Relaxed structures: Ca6MgTl

Biaxial strain was applied to Ca6MgTl in the (0001) plane. Positive strain is tensile. Indices refer to the conventional cell of the ordered crystal (R-3m). On the cubic axes of the simpler crystal in which Mg and Tl aren't told apart, (0001) is of the type {111}. The atoms and the rest of the lattice relaxed, so that the only stress is the imposed one.

Ca6MgTl (R-3m), unstable to distortion according to a learned potential, relaxed in PBEsol (VASP):
{"group": "R-3m", "cell": {"a": 5.715, "c": 28.083}, "sites": [["Ca", "6c", 0, 0, 0.1224], ["Ca", "6c", 0, 0, 0.247], ["Ca", "6c", 0, 0, 0.3727], ["Mg", "3b", 0, 0, 0.5], ["Tl", "3a", 0, 0, 0]]}

Ca6MgTl (R-3m), -3% biaxial strain in the (0001) plane, relaxed in r2SCAN (VASP):
{"group": "R-3m", "cell": {"a": 5.628, "c": 28.707}, "sites": [["Ca", "6c", 0, 0, 0.1239], ["Ca", "6c", 0, 0, 0.2468], ["Ca", "6c", 0, 0, 0.3716], ["Mg", "3b", 0, 0, 0.5], ["Tl", "3a", 0, 0, 0]]}

Ca6MgTl (R-3m), -3% biaxial strain in the (0001) plane, relaxed in PBEsol (VASP):
{"group": "R-3m", "cell": {"a": 5.543, "c": 28.464}, "sites": [["Ca", "6c", 0, 0, 0.1246], ["Ca", "6c", 0, 0, 0.2485], ["Ca", "6c", 0, 0, 0.3718], ["Mg", "3b", 0, 0, 0.5], ["Tl", "3a", 0, 0, 0]]}

Ca6MgTl (R-3m), -1.5% biaxial strain in the (0001) plane, relaxed in r2SCAN (VASP):
{"group": "R-3m", "cell": {"a": 5.715, "c": 28.531}, "sites": [["Ca", "6c", 0, 0, 0.1226], ["Ca", "6c", 0, 0, 0.2459], ["Ca", "6c", 0, 0, 0.372], ["Mg", "3b", 0, 0, 0.5], ["Tl", "3a", 0, 0, 0]]}

Ca6MgTl (R-3m), -1.5% biaxial strain in the (0001) plane, relaxed in PBEsol (VASP):
{"group": "R-3m", "cell": {"a": 5.629, "c": 28.247}, "sites": [["Ca", "6c", 0, 0, 0.1235], ["Ca", "6c", 0, 0, 0.2477], ["Ca", "6c", 0, 0, 0.3723], ["Mg", "3b", 0, 0, 0.5], ["Tl", "3a", 0, 0, 0]]}

Ca6MgTl (R-3m), +1.5% biaxial strain in the (0001) plane, relaxed in r2SCAN (VASP):
{"group": "R-3m", "cell": {"a": 5.889, "c": 28.319}, "sites": [["Ca", "6c", 0, 0, 0.1203], ["Ca", "6c", 0, 0, 0.2443], ["Ca", "6c", 0, 0, 0.3725], ["Mg", "3b", 0, 0, 0.5], ["Tl", "3a", 0, 0, 0]]}

Ca6MgTl (R-3m), +1.5% biaxial strain in the (0001) plane, relaxed in PBEsol (VASP):
{"group": "R-3m", "cell": {"a": 5.8, "c": 27.963}, "sites": [["Ca", "6c", 0, 0, 0.1214], ["Ca", "6c", 0, 0, 0.2464], ["Ca", "6c", 0, 0, 0.3731], ["Mg", "3b", 0, 0, 0.5], ["Tl", "3a", 0, 0, 0]]}

Ca6MgTl (R-3m), +3% biaxial strain in the (0001) plane, relaxed in r2SCAN (VASP):
{"group": "R-3m", "cell": {"a": 5.976, "c": 28.253}, "sites": [["Ca", "6c", 0, 0, 0.1192], ["Ca", "6c", 0, 0, 0.2437], ["Ca", "6c", 0, 0, 0.3728], ["Mg", "3b", 0, 0, 0.5], ["Tl", "3a", 0, 0, 0]]}

Ca6MgTl (R-3m), +3% biaxial strain in the (0001) plane, relaxed in PBEsol (VASP):
{"group": "R-3m", "cell": {"a": 5.886, "c": 27.871}, "sites": [["Ca", "6c", 0, 0, 0.1204], ["Ca", "6c", 0, 0, 0.2459], ["Ca", "6c", 0, 0, 0.3735], ["Mg", "3b", 0, 0, 0.5], ["Tl", "3a", 0, 0, 0]]}

Ca6MgTl (R-3m), +3% biaxial strain in the (0001) plane, other dimensions held, relaxed in r2SCAN (VASP):
{"group": "R-3m", "cell": {"a": 5.976, "c": 28.404}, "sites": [["Ca", "6c", 0, 0, 0.1194], ["Ca", "6c", 0, 0, 0.2438], ["Ca", "6c", 0, 0, 0.3727], ["Mg", "3b", 0, 0, 0.5], ["Tl", "3a", 0, 0, 0]]}

Ca6MgTl (R-3m), +3% biaxial strain in the (0001) plane, other dimensions held, relaxed in PBEsol (VASP):
{"group": "R-3m", "cell": {"a": 5.886, "c": 28.084}, "sites": [["Ca", "6c", 0, 0, 0.1206], ["Ca", "6c", 0, 0, 0.2459], ["Ca", "6c", 0, 0, 0.3733], ["Mg", "3b", 0, 0, 0.5], ["Tl", "3a", 0, 0, 0]]}
